Relaxed structures: ScZrCoZn

Shear strain was applied to ScZrCoZn between [001] and [100]. The strain is the decrease of the right angle between them, in hundredths of a radian. Only the atoms relaxed in the strained cells.

ScZrCoZn (P4mm), spin-polarized, relaxed in PBEsol:
{"group": "P4mm", "cell": {"a": 3.167, "c": 6.591}, "sites": [["Co", "1b", 0.5, 0.5, 0.2394], ["Sc", "1a", 0, 0, 0.0004], ["Zn", "1b", 0.5, 0.5, 0.7379], ["Zr", "1a", 0, 0, 0.4676]]}

ScZrCoZn (P4mm), spin-polarized, relaxed in HSE06:
{"group": "P4mm", "cell": {"a": 3.282, "c": 6.617}, "sites": [["Co", "1b", 0.5, 0.5, 0.2411], ["Sc", "1a", 0, 0, 0.9981], ["Zn", "1b", 0.5, 0.5, 0.7347], ["Zr", "1a", 0, 0, 0.4715]]}

ScZrCoZn (P4mm), +1.5% shear strain between [001] and [100], spin-polarized, relaxed in r2SCAN:
{"group": "Pm", "cell": {"a": 3.248, "b": 3.248, "c": 6.574, "beta": 90.86}, "sites": [["Co", "1b", 0.5004, 0.5, 0.7593], ["Sc", "1a", 0.9978, 0, 0.003], ["Zn", "1b", 0.4999, 0.5, 0.2634], ["Zr", "1a", 0.0019, 0, 0.529]]}

ScZrCoZn (P4mm), +1.5% shear strain between [001] and [100], spin-polarized, relaxed in PBEsol:
{"group": "Pm", "cell": {"a": 3.167, "b": 3.167, "c": 6.591, "beta": 90.86}, "sites": [["Co", "1b", 0.5, 0.5, 0.7606], ["Sc", "1a", 0.9956, 0, 0.9996], ["Zn", "1b", 0.5001, 0.5, 0.262], ["Zr", "1a", 0.0043, 0, 0.5325]]}

ScZrCoZn (P4mm), +1.5% shear strain between [001] and [100], spin-polarized, relaxed in HSE06:
{"group": "Pm", "cell": {"a": 3.282, "b": 3.282, "c": 6.618, "beta": 90.86}, "sites": [["Co", "1b", 0.5006, 0.5, 0.7589], ["Sc", "1a", 0.9988, 0, 0.0019], ["Zn", "1b", 0.4997, 0.5, 0.2653], ["Zr", "1a", 0.0009, 0, 0.5285]]}

ScZrCoZn (P4mm), +3% shear strain between [001] and [100], spin-polarized, relaxed in r2SCAN:
{"group": "Pm", "cell": {"a": 3.248, "b": 3.248, "c": 6.575, "beta": 91.72}, "sites": [["Co", "1b", 0.5008, 0.5, 0.7593], ["Sc", "1a", 0.9953, 0, 0.003], ["Zn", "1b", 0.4998, 0.5, 0.2634], ["Zr", "1a", 0.0041, 0, 0.529]]}

ScZrCoZn (P4mm), +3% shear strain between [001] and [100], spin-polarized, relaxed in PBEsol:
{"group": "Pm", "cell": {"a": 3.168, "b": 3.167, "c": 6.592, "beta": 91.72}, "sites": [["Co", "1b", 0.5, 0.5, 0.7606], ["Sc", "1a", 0.9912, 0, 0.9995], ["Zn", "1b", 0.5002, 0.5, 0.262], ["Zr", "1a", 0.0086, 0, 0.5326]]}

ScZrCoZn (P4mm), +3% shear strain between [001] and [100], spin-polarized, relaxed in HSE06:
{"group": "Pm", "cell": {"a": 3.282, "b": 3.282, "c": 6.618, "beta": 91.72}, "sites": [["Co", "1b", 0.5013, 0.5, 0.7589], ["Sc", "1a", 0.9977, 0, 0.0019], ["Zn", "1b", 0.4993, 0.5, 0.2653], ["Zr", "1a", 0.0016, 0, 0.5285]]}

ScZrCoZn (P4mm), +4.5% shear strain between [001] and [100], spin-polarized, relaxed in r2SCAN:
{"group": "Pm", "cell": {"a": 3.249, "b": 3.248, "c": 6.576, "beta": 92.58}, "sites": [["Co", "1b", 0.5012, 0.5, 0.7594], ["Sc", "1a", 0.993, 0, 0.0029], ["Zn", "1b", 0.4996, 0.5, 0.2634], ["Zr", "1a", 0.0062, 0, 0.529]]}

ScZrCoZn (P4mm), +4.5% shear strain between [001] and [100], spin-polarized, relaxed in PBEsol:
{"group": "Pm", "cell": {"a": 3.168, "b": 3.167, "c": 6.593, "beta": 92.58}, "sites": [["Co", "1b", 0.5, 0.5, 0.7606], ["Sc", "1a", 0.9867, 0, 0.9994], ["Zn", "1b", 0.5002, 0.5, 0.262], ["Zr", "1a", 0.0131, 0, 0.5327]]}

ScZrCoZn (P4mm), +4.5% shear strain between [001] and [100], spin-polarized, relaxed in HSE06:
{"group": "Pm", "cell": {"a": 3.283, "b": 3.282, "c": 6.619, "beta": 92.58}, "sites": [["Co", "1b", 0.502, 0.5, 0.7589], ["Sc", "1a", 0.9966, 0, 0.0019], ["Zn", "1b", 0.499, 0.5, 0.2654], ["Zr", "1a", 0.0024, 0, 0.5285]]}
